Relaxed structures: NaLiFe2P2

In NaLiFe2P2, one P atom in 8 (site 2 of 2) was replaced by Se or Sb. All runs used one cell of 24 atoms, in which the atoms and the lattice relaxed.

NaLiFe2P2 (P4mm), relaxed in r2SCAN (our DFT code):
{"group": "P4mm", "cell": {"a": 3.716, "c": 6.441}, "sites": [["Fe", "2c", 0, 0.5, 0.6268], ["Li", "1b", 0.5, 0.5, 0.3206], ["Na", "1a", 0, 0, 0.9985], ["P", "1a", 0, 0, 0.4473], ["P", "1b", 0.5, 0.5, 0.8077]]}

NaLiFe2P2 (P4mm), relaxed in LDA (VASP):
{"group": "P4mm", "cell": {"a": 3.678, "c": 6.304}, "sites": [["Fe", "2c", 0, 0.5, 0.6275], ["Li", "1b", 0.5, 0.5, 0.3173], ["Na", "1a", 0, 0, 0.9988], ["P", "1a", 0, 0, 0.4444], ["P", "1b", 0.5, 0.5, 0.8124]]}

NaLiFe2P2 (P4mm), relaxed in r2SCAN+SOC (our DFT code):
{"group": "P4mm", "cell": {"a": 3.717, "c": 6.439}, "sites": [["Fe", "2c", 0, 0.5, 0.6268], ["Li", "1b", 0.5, 0.5, 0.3206], ["Na", "1a", 0, 0, 0.9985], ["P", "1a", 0, 0, 0.4474], ["P", "1b", 0.5, 0.5, 0.8077]]}

NaLiFe2P2 (P4mm), relaxed in MS-B86bl (VASP):
{"group": "P4mm", "cell": {"a": 3.71, "c": 6.617}, "sites": [["Fe", "2c", 0, 0.5, 0.6252], ["Li", "1b", 0.5, 0.5, 0.3287], ["Na", "1a", 0, 0, 0.9992], ["P", "1a", 0, 0, 0.445], ["P", "1b", 0.5, 0.5, 0.8045]]}

NaLiFe2P2 (P4mm), relaxed in HSE06 (our DFT code) (doubtful: the cells may be in different spin or electronic states, so their differences needn't come from the stated change):
{"group": "P4mm", "cell": {"a": 3.73, "c": 6.324}, "sites": [["Fe", "2c", 0, 0.5, 0.6254], ["Li", "1b", 0.5, 0.5, 0.3241], ["Na", "1a", 0, 0, 0.9971], ["P", "1a", 0, 0, 0.4551], ["P", "1b", 0.5, 0.5, 0.8006]]}

Se substituting for P (site 2 of 2) in NaLiFe2P2 (P4mm), 1 in 8, relaxed in r2SCAN (our DFT code):
{"group": "I4mm", "cell": {"a": 7.461, "c": 12.865}, "sites": [["Fe", "8d", 0, 0.2513, 0.9387], ["Fe", "8d", 0, 0.2516, 0.4368], ["Li", "2a", 0, 0, 0.0871], ["Li", "2a", 0, 0, 0.5887], ["Li", "4b", 0, 0.5, 0.0916], ["Na", "8c", 0.2415, 0.2415, 0.7509], ["P", "2a", 0, 0, 0.8499], ["P", "4b", 0, 0.5, 0.3458], ["P", "8c", 0.2492, 0.2492, 0.5266], ["Se", "2a", 0, 0, 0.332]]}

Se substituting for P (site 2 of 2) in NaLiFe2P2 (P4mm), 1 in 8, relaxed in PBEsol (our DFT code):
{"group": "I4mm", "cell": {"a": 7.428, "c": 12.892}, "sites": [["Fe", "8d", 0, 0.2512, 0.9389], ["Fe", "8d", 0, 0.2513, 0.4369], ["Li", "2a", 0, 0, 0.0864], ["Li", "2a", 0, 0, 0.5876], ["Li", "4b", 0, 0.5, 0.0902], ["Na", "8c", 0.2411, 0.2411, 0.7501], ["P", "2a", 0, 0, 0.8507], ["P", "4b", 0, 0.5, 0.3468], ["P", "8c", 0.2492, 0.2492, 0.5272], ["Se", "2a", 0, 0, 0.3337]]}

Se substituting for P (site 2 of 2) in NaLiFe2P2 (P4mm), 1 in 8, relaxed in r2SCAN+SOC (our DFT code):
{"group": "I4mm", "cell": {"a": 7.463, "c": 12.858}, "sites": [["Fe", "8d", 0, 0.2512, 0.9387], ["Fe", "8d", 0, 0.2516, 0.4368], ["Li", "2a", 0, 0, 0.0871], ["Li", "2a", 0, 0, 0.5887], ["Li", "4b", 0, 0.5, 0.0916], ["Na", "8c", 0.2415, 0.2415, 0.7508], ["P", "2a", 0, 0, 0.8499], ["P", "4b", 0, 0.5, 0.3458], ["P", "8c", 0.2492, 0.2492, 0.5266], ["Se", "2a", 0, 0, 0.3321]]}

Se substituting for P (site 2 of 2) in NaLiFe2P2 (P4mm), 1 in 8, relaxed in HSE06 (our DFT code) (doubtful: the cells may be in different spin or electronic states, so their differences needn't come from the stated change):
{"group": "I4mm", "cell": {"a": 7.496, "c": 12.442}, "sites": [["Fe", "8d", 0, 0.2508, 0.4386], ["Fe", "8d", 0, 0.2511, 0.94], ["Li", "2a", 0, 0, 0.0894], ["Li", "2a", 0, 0, 0.5915], ["Li", "4b", 0, 0.5, 0.0957], ["Na", "8c", 0.2415, 0.2415, 0.7517], ["P", "2a", 0, 0, 0.8478], ["P", "4b", 0, 0.5, 0.3444], ["P", "8c", 0.2498, 0.2498, 0.5216], ["Se", "2a", 0, 0, 0.3283]]}

Sb substituting for P (site 2 of 2) in NaLiFe2P2 (P4mm), 1 in 8, relaxed in r2SCAN (our DFT code):
{"group": "I4mm", "cell": {"a": 7.522, "c": 12.978}, "sites": [["Fe", "8d", 0, 0.2511, 0.9408], ["Fe", "8d", 0, 0.2563, 0.4388], ["Li", "2a", 0, 0, 0.0902], ["Li", "2a", 0, 0, 0.5807], ["Li", "4b", 0, 0.5, 0.0924], ["Na", "8c", 0.2325, 0.2325, 0.7499], ["P", "2a", 0, 0, 0.8549], ["P", "4b", 0, 0.5, 0.3484], ["P", "8c", 0.2482, 0.2482, 0.5254], ["Sb", "2a", 0, 0, 0.3172]]}

Sb substituting for P (site 2 of 2) in NaLiFe2P2 (P4mm), 1 in 8, relaxed in PBEsol (our DFT code):
{"group": "I4mm", "cell": {"a": 7.477, "c": 13.008}, "sites": [["Fe", "8d", 0, 0.2511, 0.941], ["Fe", "8d", 0, 0.2554, 0.4387], ["Li", "2a", 0, 0, 0.0898], ["Li", "2a", 0, 0, 0.5808], ["Li", "4b", 0, 0.5, 0.091], ["Na", "8c", 0.2319, 0.2319, 0.7491], ["P", "2a", 0, 0, 0.8557], ["P", "4b", 0, 0.5, 0.3491], ["P", "8c", 0.248, 0.248, 0.5264], ["Sb", "2a", 0, 0, 0.317]]}

Sb substituting for P (site 2 of 2) in NaLiFe2P2 (P4mm), 1 in 8, relaxed in LDA (VASP):
{"group": "I4mm", "cell": {"a": 7.435, "c": 12.736}, "sites": [["Fe", "8d", 0, 0.2513, 0.9404], ["Fe", "8d", 0, 0.2555, 0.4386], ["Li", "2a", 0, 0, 0.0893], ["Li", "2a", 0, 0, 0.5827], ["Li", "4b", 0, 0.5, 0.0931], ["Na", "8c", 0.2324, 0.2324, 0.7498], ["P", "2a", 0, 0, 0.8533], ["P", "4b", 0, 0.5, 0.3467], ["P", "8c", 0.2482, 0.2482, 0.5273], ["Sb", "2a", 0, 0, 0.3156]]}

Sb substituting for P (site 2 of 2) in NaLiFe2P2 (P4mm), 1 in 8, relaxed in r2SCAN+SOC (our DFT code):
{"group": "I4mm", "cell": {"a": 7.524, "c": 12.972}, "sites": [["Fe", "8d", 0, 0.2511, 0.9408], ["Fe", "8d", 0, 0.2563, 0.4388], ["Li", "2a", 0, 0, 0.0901], ["Li", "2a", 0, 0, 0.5807], ["Li", "4b", 0, 0.5, 0.0924], ["Na", "8c", 0.2326, 0.2326, 0.75], ["P", "2a", 0, 0, 0.855], ["P", "4b", 0, 0.5, 0.3485], ["P", "8c", 0.2482, 0.2482, 0.5253], ["Sb", "2a", 0, 0, 0.3173]]}

Sb substituting for P (site 2 of 2) in NaLiFe2P2 (P4mm), 1 in 8, relaxed in HSE06 (our DFT code) (doubtful: the cells may be in different spin or electronic states, so their differences needn't come from the stated change):
{"group": "I4mm", "cell": {"a": 7.532, "c": 12.664}, "sites": [["Fe", "8d", 0, 0.2511, 0.9416], ["Fe", "8d", 0, 0.2572, 0.4408], ["Li", "2a", 0, 0, 0.0898], ["Li", "2a", 0, 0, 0.5835], ["Li", "4b", 0, 0.5, 0.0977], ["Na", "8c", 0.2335, 0.2335, 0.7505], ["P", "2a", 0, 0, 0.8514], ["P", "4b", 0, 0.5, 0.3461], ["P", "8c", 0.2491, 0.2491, 0.5209], ["Sb", "2a", 0, 0, 0.3169]]}
